Relaxed structures: SnSi5C6

In SnSi5C6, one Si atom in 15 (site 4 of 5) was replaced by Al, P or Ga. All runs used one cell of 36 atoms, in which the atoms and the lattice relaxed.

Al substituting for Si (site 4 of 5) in SnSi5C6 (P3m1), 1 in 15, relaxed in PBE (VASP):
{"group": "P31m", "cell": {"a": 5.506, "c": 15.775}, "sites": [["Al", "1a", 0, 0, 0.4858], ["C", "1a", 0, 0, 0.1277], ["C", "1a", 0, 0, 0.6113], ["C", "2b", "1/3", "2/3", 0.1282], ["C", "2b", "1/3", "2/3", 0.6058], ["C", "3c", 0, 0.3319, 0.2874], ["C", "3c", 0, 0.3331, 0.9677], ["C", "3c", 0, 0.6507, 0.4469], ["C", "3c", 0, 0.6656, 0.8099], ["Si", "1a", 0, 0, 0.0078], ["Si", "2b", "1/3", "2/3", 0.0079], ["Si", "2b", "1/3", "2/3", 0.485], ["Si", "3c", 0, 0.3325, 0.1678], ["Si", "3c", 0, 0.3333, 0.8479], ["Si", "3c", 0, 0.6643, 0.3278], ["Sn", "3c", 0, 0.6651, 0.6697]]}

P substituting for Si (site 4 of 5) in SnSi5C6 (P3m1), 1 in 15, relaxed in PBE (VASP):
{"group": "P31m", "cell": {"a": 5.486, "c": 15.66}, "sites": [["C", "1a", 0, 0, 0.129], ["C", "1a", 0, 0, 0.601], ["C", "2b", "1/3", "2/3", 0.1287], ["C", "2b", "1/3", "2/3", 0.6068], ["C", "3c", 0, 0.3335, 0.9673], ["C", "3c", 0, 0.3342, 0.2895], ["C", "3c", 0, 0.6676, 0.8082], ["C", "3c", 0, 0.6774, 0.4498], ["P", "1a", 0, 0, 0.489], ["Si", "1a", 0, 0, 0.0071], ["Si", "2b", "1/3", "2/3", 0.007], ["Si", "2b", "1/3", "2/3", 0.4899], ["Si", "3c", 0, 0.3334, 0.8462], ["Si", "3c", 0, 0.3339, 0.1679], ["Si", "3c", 0, 0.6684, 0.3272], ["Sn", "3c", 0, 0.6681, 0.6674]]}

Ga substituting for Si (site 4 of 5) in SnSi5C6 (P3m1), 1 in 15, relaxed in PBE (VASP) (doubtful):
{"group": "P31m", "cell": {"a": 5.51, "c": 15.783}, "sites": [["C", "1a", 0, 0, 0.3876], ["C", "1a", 0, 0, 0.8724], ["C", "2b", "1/3", "2/3", 0.3941], ["C", "2b", "1/3", "2/3", 0.8718], ["C", "3c", 0, 0.3317, 0.7127], ["C", "3c", 0, 0.3331, 0.0322], ["C", "3c", 0, 0.6474, 0.5536], ["C", "3c", 0, 0.6655, 0.19], ["Ga", "1a", 0, 0, 0.514], ["Si", "1a", 0, 0, 0.9922], ["Si", "2b", "1/3", "2/3", 0.5146], ["Si", "2b", "1/3", "2/3", 0.9921], ["Si", "3c", 0, 0.3324, 0.8324], ["Si", "3c", 0, 0.3333, 0.1521], ["Si", "3c", 0, 0.6639, 0.6726], ["Sn", "3c", 0, 0.6644, 0.3301]]}
